Relaxed structures: MgCdTe2

In MgCdTe2, a fraction x of the Cd atoms was replaced by Hg. Every composition used one cell of 8 atoms with 2 of these sites, and the atoms and the lattice relaxed.

MgCdTe2 (Amm2), relaxed in r2SCAN0 (VASP):
{"group": "Amm2", "cell": {"a": 4.653, "b": 9.251, "c": 12.81}, "sites": [["Cd", "4e", 0.5, 0.2445, 0.4924], ["Mg", "2a", 0, 0, 0.0024], ["Mg", "2a", 0, 0, 0.7408], ["Te", "2b", 0.5, 0, 0.1255], ["Te", "2b", 0.5, 0, 0.6222], ["Te", "4d", 0, 0.2466, 0.8661]]}

MgCdTe2 (Amm2), relaxed in rev-vdW-DF2 (CP2K):
{"group": "Amm2", "cell": {"a": 4.709, "b": 9.306, "c": 12.681}, "sites": [["Cd", "4e", 0.5, 0.2474, 0.9917], ["Mg", "2a", 0, 0, 0.0086], ["Mg", "2a", 0, 0, 0.7359], ["Te", "2b", 0.5, 0, 0.1387], ["Te", "2b", 0.5, 0, 0.6166], ["Te", "4d", 0, 0.2488, 0.3623]]}

Mg2CdHgTe4 (Pm), relaxed in HSE06 (our DFT code):
{"group": "Pm", "cell": {"a": 7.963, "b": 4.645, "c": 8.03, "beta": 109.0}, "sites": [["Cd", "1b", 0.7383, 0.5, 0.7504], ["Hg", "1b", 0.2442, 0.5, 0.2605], ["Mg", "1a", 0.0056, 0, 0.0025], ["Mg", "1a", 0.7389, 0, 0.256], ["Te", "1a", 0.1128, 0, 0.3837], ["Te", "1a", 0.6232, 0, 0.8873], ["Te", "1b", 0.125, 0.5, 0.874], ["Te", "1b", 0.6199, 0.5, 0.3778]]}

Mg2CdHgTe4 (Pm), relaxed in r2SCAN (our DFT code):
{"group": "Pm", "cell": {"a": 7.926, "b": 4.648, "c": 7.992, "beta": 109.01}, "sites": [["Cd", "1b", 0.7386, 0.5, 0.7509], ["Hg", "1b", 0.2416, 0.5, 0.2593], ["Mg", "1a", 0.0073, 0, 0.0026], ["Mg", "1a", 0.7383, 0, 0.2565], ["Te", "1a", 0.1137, 0, 0.3881], ["Te", "1a", 0.6212, 0, 0.8863], ["Te", "1b", 0.1269, 0.5, 0.8711], ["Te", "1b", 0.6201, 0.5, 0.3775]]}

Mg2CdHgTe4 (Pm), relaxed in SOGGA (VASP):
{"group": "Pm", "cell": {"a": 7.784, "b": 4.573, "c": 7.834, "beta": 109.3}, "sites": [["Cd", "1b", 0.7434, 0.5, 0.7535], ["Hg", "1b", 0.235, 0.5, 0.2547], ["Mg", "1a", 0.007, 0, 0.0034], ["Mg", "1a", 0.7398, 0, 0.2572], ["Te", "1a", 0.1196, 0, 0.3998], ["Te", "1a", 0.6127, 0, 0.8812], ["Te", "1b", 0.1335, 0.5, 0.865], ["Te", "1b", 0.6168, 0.5, 0.3774]]}

Mg2CdHgTe4 (Pm), relaxed in r2SCAN0 (VASP):
{"group": "Pm", "cell": {"a": 7.851, "b": 4.635, "c": 7.932, "beta": 108.66}, "sites": [["Cd", "1b", 0.7372, 0.5, 0.7507], ["Hg", "1b", 0.2422, 0.5, 0.26], ["Mg", "1a", 0.0077, 0, 0.0013], ["Mg", "1a", 0.7382, 0, 0.2573], ["Te", "1a", 0.1138, 0, 0.3868], ["Te", "1a", 0.621, 0, 0.8874], ["Te", "1b", 0.1277, 0.5, 0.8715], ["Te", "1b", 0.62, 0.5, 0.3772]]}

MgHgTe2 (Amm2), relaxed in HSE06 (our DFT code):
{"group": "Amm2", "cell": {"a": 4.632, "b": 9.258, "c": 13.015}, "sites": [["Hg", "4e", 0.5, 0.2476, 0.4931], ["Mg", "2a", 0, 0, 0.0018], ["Mg", "2a", 0, 0, 0.7412], ["Te", "2b", 0.5, 0, 0.1276], ["Te", "2b", 0.5, 0, 0.6203], ["Te", "4d", 0, 0.2478, 0.8654]]}

MgHgTe2 (Amm2), relaxed in PBEsol (our DFT code):
{"group": "Amm2", "cell": {"a": 4.582, "b": 9.073, "c": 12.796}, "sites": [["Hg", "4e", 0.5, 0.247, 0.9928], ["Mg", "2a", 0, 0, 0.0025], ["Mg", "2a", 0, 0, 0.7407], ["Te", "2b", 0.5, 0, 0.1352], ["Te", "2b", 0.5, 0, 0.6191], ["Te", "4d", 0, 0.2447, 0.3624]]}

MgHgTe2 (Amm2), relaxed in r2SCAN (our DFT code):
{"group": "Amm2", "cell": {"a": 4.636, "b": 9.223, "c": 12.955}, "sites": [["Hg", "4e", 0.5, 0.2493, 0.4928], ["Mg", "2a", 0, 0, 0.0026], ["Mg", "2a", 0, 0, 0.7406], ["Te", "2b", 0.5, 0, 0.1304], ["Te", "2b", 0.5, 0, 0.6206], ["Te", "4d", 0, 0.2497, 0.864]]}

MgHgTe2 (Amm2), relaxed in SOGGA (VASP):
{"group": "Amm2", "cell": {"a": 4.559, "b": 9.017, "c": 12.727}, "sites": [["Hg", "4e", 0.5, 0.2455, 0.9928], ["Mg", "2a", 0, 0, 0.0022], ["Mg", "2a", 0, 0, 0.7409], ["Te", "2b", 0.5, 0, 0.1371], ["Te", "2b", 0.5, 0, 0.6187], ["Te", "4d", 0, 0.2424, 0.3617]]}

MgHgTe2 (Amm2), relaxed in r2SCAN0 (VASP):
{"group": "Amm2", "cell": {"a": 4.619, "b": 9.172, "c": 12.816}, "sites": [["Hg", "4e", 0.5, 0.2485, 0.4924], ["Mg", "2a", 0, 0, 0.0035], ["Mg", "2a", 0, 0, 0.7401], ["Te", "2b", 0.5, 0, 0.1305], ["Te", "2b", 0.5, 0, 0.6204], ["Te", "4d", 0, 0.2495, 0.8642]]}
